Trigonal V4Fe3AgO12 from first principles

The starting structure is that of NaV4Mn3O12 (R-3), with Mn replaced by Fe, and Na replaced by Ag.

VASP relaxed the atoms and the lattice in PBE+U, with PBE PAW potentials (O, V_pv, Fe_pv, Ag), a 520 eV cutoff, Gaussian smearing of 0.05 eV, U = 3.25 eV on V d, U = 5.3 eV on Fe d and 4×4×4 k-points along the computed cell's own vectors. r2SCAN was run once at that geometry, with no U, from the same starting spins. The spins are collinear and spin–orbit coupling is left out, so no moment has an orbital part. An atom's moment is the part within a sphere round it, so the atoms' moments needn't add up to the cell's. In a test, such moments on V to Ni lay typically 0.2 to 0.4 μB from measured ordered moments. In a test, a search of spin orders like the one below ended with antiparallel spins for three in four known antiferromagnets, and with parallel ones for seven in eight ferromagnets.

Computing times, on virtual CPUs of a shared Intel Xeon server
Method | k-points | Work | Runs | Total CPU time
PBE+U (VASP) | 4×4×4 | 1 cell of 20 atoms, relaxed | 8 | 4.5 h
r2SCAN (VASP) | 4×4×4 | 1 cell of 20 atoms, fixed geometry | 1 | 72 min
A total includes any relaxation, mostly from another method's geometry, and further runs for band edges, spin states, other properties or references, whose cells and meshes can differ.

A machine-learned potential finds that the relaxed structure, once disturbed, distorts and gains about 6 meV per atom or more. The PBE+U formation energy is against the pure elements, each relaxed by the same method but with no U on V or Fe. It includes the fitted corrections of Wang et al. (2021) that the Materials Project uses: −0.687 eV for each O, −1.700 eV for each V and −2.256 eV for each Fe. In a test on known compounds, such values lay typically 0.05 eV per atom from measured enthalpies, and over 0.18 in one case of ten. It doesn't show whether the crystal is stable against other compounds.

The crystal is trigonal, R-3 (No. 148, hexagonal axes), with a = 10.516 Å, c = 6.573 Å. These and the sites are of the conventional cell, and the computed one has 20 atoms.

Element | Site | Position | Spin moment in PBE+U (μB) | Spin moment in r2SCAN (μB)
O | 18f | 0.1622, 0.0265, 0.3374 | −0.01 | 0.02
O | 18f | 0.2346, 0.2651, 0.0766 | −0.04 | −0.02
V | 3b | 0, 0, 1/2 | 0.35 | 0.55
V | 9d | 0, 1/2, 1/2 | 1.12 | 1.12
Fe | 9e | 0, 1/2, 0 | 3.70 | 3.58
Ag | 3a | 0, 0, 0 | 0.00 | 0.01

Net spin moment of the 20-atom cell: PBE+U gives 15.00 μB, r2SCAN gives 15.22 μB
Formation energy: PBE+U gives −1.956 eV/atom
Volume: PBE+U gives 10.49 Å³ per atom

In PBE+U the state given has parallel spins, and a gap at the computed k-points. Its spins started with sizes of 3 μB on V and 5 μB on Fe. The crystal was first relaxed from a start with parallel spins, and two other patterns of signs were then tried at that geometry. The first state is the one given. The nearest other had antiparallel spins that don't cancel, with a net moment of 9.00 μB for this cell, and lay 11 meV per atom of Fe or V above it. An order that wasn't tried may lie lower. The relaxation kept the symmetry of the atoms and their starting spins. Any distortions of under 0.02 Å were then averaged out.